Relaxed structures: BaAgSb

Films of BaAgSb with (100) faces were cut to different thicknesses. Each has the bulk's composition, and bare surfaces. Indices refer to the conventional cell of the ordered crystal (I41md). The in-plane lattice was held at the bulk's, and all atoms relaxed.

BaAgSb (I41md), relaxed in r2SCAN:
{"group": "I4_1md", "cell": {"a": 4.797, "c": 16.749}, "sites": [["Ag", "4a", 0, 0, 0.584], ["Ba", "4a", 0, 0, 0.0001], ["Sb", "4a", 0, 0, 0.4174]]}

BaAgSb (I41md), relaxed in PBEsol:
{"group": "I4_1md", "cell": {"a": 4.723, "c": 16.511}, "sites": [["Ag", "4a", 0, 0, 0.584], ["Ba", "4a", 0, 0, 0.0001], ["Sb", "4a", 0, 0, 0.4174]]}

The (100) surface of BaAgSb (I41md), 4.7 Å film, relaxed in r2SCAN:
12
Lattice="16.7486 0 0 0 4.7974 0 0 0 15.3613" pbc="T T F"
Ba 13.48 0 5.575
Ba 7.716 2.399 6.138
Sb 11.07 2.399 6.267
Sb 15.746 2.399 6.967
Ag 9.999 0 7.129
Ag 4.846 0 7.433
Ag 13.22 2.399 7.929
Ag 1.625 2.399 8.233
Sb 7.372 0 8.394
Sb 2.696 0 9.094
Ba 16.09 0 9.223
Ba 5.106 2.399 9.786

The (100) surface of BaAgSb (I41md), 4.7 Å film, relaxed in PBEsol:
12
Lattice="16.5118 0 0 0 4.7228 0 0 0 15.3613" pbc="T T F"
Ba 13.247 0 5.587
Ba 7.585 2.361 6.227
Sb 10.905 2.361 6.369
Sb 15.56 2.361 6.869
Ag 9.828 0 7.194
Ag 4.844 0 7.441
Ag 13.1 2.361 7.92
Ag 1.572 2.361 8.167
Sb 7.304 0 8.492
Sb 2.649 0 8.992
Ba 15.841 0 9.134
Ba 4.991 2.361 9.775

The (100) surface of BaAgSb (I41md), 7.1 Å film, relaxed in r2SCAN:
18
Lattice="16.7486 0 0 0 4.7974 0 0 0 17.7225" pbc="T T F"
Sb 2.74 0 6.25
Ag 1.352 2.399 6.328
Sb 15.359 2.399 6.429
Ba 12.988 0 6.473
Ba 8.207 2.399 6.719
Ag 5.342 0 6.75
Ba 0.108 0 8.861
Sb 7.087 0 8.861
Ag 9.927 0 8.861
Ba 3.864 2.399 8.861
Sb 11.24 2.399 8.861
Ag 14.125 2.399 8.861
Ag 5.342 0 10.972
Ba 8.207 2.399 11.003
Ba 12.988 0 11.249
Sb 15.359 2.399 11.294
Ag 1.352 2.399 11.394
Sb 2.74 0 11.473

The (100) surface of BaAgSb (I41md), 7.1 Å film, relaxed in PBEsol:
18
Lattice="16.5118 0 0 0 4.7228 0 0 0 17.7225" pbc="T T F"
Sb 2.696 0 6.311
Ag 1.333 2.361 6.38
Sb 15.139 2.361 6.446
Ba 12.769 0 6.53
Ag 5.297 0 6.736
Ba 8.089 2.361 6.742
Ba 0.108 0 8.861
Sb 6.977 0 8.861
Ag 9.769 0 8.861
Ba 3.854 2.361 8.861
Sb 11.092 2.361 8.861
Ag 13.922 2.361 8.861
Ag 5.297 0 10.987
Ba 8.089 2.361 10.981
Ba 12.769 0 11.192
Ag 1.333 2.361 11.342
Sb 15.139 2.361 11.276
Sb 2.696 0 11.412

The (100) surface of BaAgSb (I41md), 9.4 Å film, relaxed in r2SCAN:
24
Lattice="16.7486 0 0 0 4.7974 0 0 0 20.0838" pbc="T T F"
Ba 13.004 0 6.311
Ag 1.437 2.399 6.393
Sb 15.398 2.399 6.426
Sb 2.794 0 6.494
Ag 5.387 0 6.856
Ba 8.083 2.399 6.876
Sb 11.195 2.399 8.408
Ba 0.057 0 8.611
Ag 9.838 0 8.725
Ag 13.97 2.399 8.747
Sb 7.032 0 8.987
Ba 4.024 2.399 8.952
Ba 12.399 0 11.132
Sb 15.406 2.399 11.097
Ag 5.595 0 11.337
Ag 1.464 2.399 11.358
Ba 8.431 2.399 11.473
Sb 2.821 0 11.676
Ba 16.457 0 13.208
Ag 13.761 2.399 13.228
Sb 11.168 2.399 13.59
Sb 7.024 0 13.657
Ag 9.811 0 13.691
Ba 4.63 2.399 13.773

The (100) surface of BaAgSb (I41md), 9.4 Å film, relaxed in PBEsol:
24
Lattice="16.5118 0 0 0 4.7228 0 0 0 20.0838" pbc="T T F"
Ba 12.786 0 6.393
Sb 2.745 0 6.539
Ag 1.406 2.361 6.462
Sb 15.18 2.361 6.459
Ag 5.326 0 6.875
Ba 7.983 2.361 6.9
Sb 11.044 2.361 8.453
Ba 0.055 0 8.655
Ag 9.693 0 8.746
Ag 13.779 2.361 8.764
Sb 6.932 0 9.004
Ba 3.984 2.361 8.968
Ba 12.24 0 11.116
Sb 15.188 2.361 11.08
Ag 5.523 0 11.32
Ag 1.438 2.361 11.337
Ba 8.311 2.361 11.428
Sb 2.788 0 11.63
Ba 16.239 0 13.184
Ag 13.582 2.361 13.209
Sb 11.001 2.361 13.545
Sb 6.924 0 13.624
Ag 9.662 0 13.622
Ba 4.53 2.361 13.69
